Crystal record: Sc7AlN8 (P4/mmm)

Sc7AlN8 was derived from Sc7InN8 (P4/mmm; itself made from ScN by substitution) by replacing In by Al.

How was it computed?
We optimised the atoms and lattice with plane-wave HSE06 in our DFT code, keeping the symmetry. For comparison we relaxed it with r2SCAN (our DFT code) and the machine-learned potential PET-OMAD-S.

Computing times, on virtual CPUs of a shared AMD EPYC server
Method | k-points | One run
HSE06 (our DFT code) | 8×8×2 | 48 s on 4 CPUs
r2SCAN (our DFT code) | 8×8×2 | 33 s on 1 CPU
r2SCAN+D3(BJ)-ATM (our DFT code) | 8×8×2 | 60 s on 2 CPUs
PBE0 (our DFT code) | 5×5×1 | 51 s on 1 CPU
PET-OMAD-S | n/a | under 1 s on 1 CPU
One run is the wall time to compute the 16-atom cell from scratch, at fixed geometry with those k-points, plus any analysis of its bands, orbitals and charges, which differs between methods. Semilocal runs correct the energies, forces and stresses of PBE0 (our DFT code) for a coarse k-mesh, and a single run's time leaves them out.

Where are the atoms?
data_Sc7AlN8
_symmetry_space_group_name_H-M 'P4/mmm'
_symmetry_Int_Tables_number 123
_cell_length_a 3.151
_cell_length_b 3.151
_cell_length_c 17.7
_cell_angle_alpha 90
_cell_angle_beta 90
_cell_angle_gamma 90
loop_
_atom_site_label
_atom_site_fract_x
_atom_site_fract_y
_atom_site_fract_z
N1 0 0 0.2541
N2 0.5 0.5 0.1274
N3 0 0 0
N4 0.5 0.5 0.3841
N5 0 0 0.5
Sc1 0 0 0.382
Sc2 0.5 0.5 0.2547
Sc3 0 0 0.1273
Sc4 0.5 0.5 0
Al1 0.5 0.5 0.5

What does the calculation predict?
Band gap (eV): HSE06 gives 0.96, r2SCAN gives 0.37
Formation energy (eV/atom): HSE06 gives −1.954, r2SCAN gives −2.052, PET-OMAD-S gives −1.968
Volume per atom (Å³): HSE06 gives 10.98, r2SCAN gives 11.05, PET-OMAD-S gives 10.84
Bulk modulus (GPa): PET-OMAD-S gives 194

PBE0 typically makes a semiconductor's gap 0.5 eV too wide. The hybrid PBE0 in our DFT code disagrees on the band gap, giving 1.65 eV. SG4 typically makes a semiconductor's gap 1.2 eV too narrow. SG4 in the program VASP disagrees on the band gap, giving 0.00 eV.

What is known of its stability?
At 0 K, PBEsol in our DFT code finds it unstable, with imaginary vibration at the zone centre (down to 32i cm⁻¹).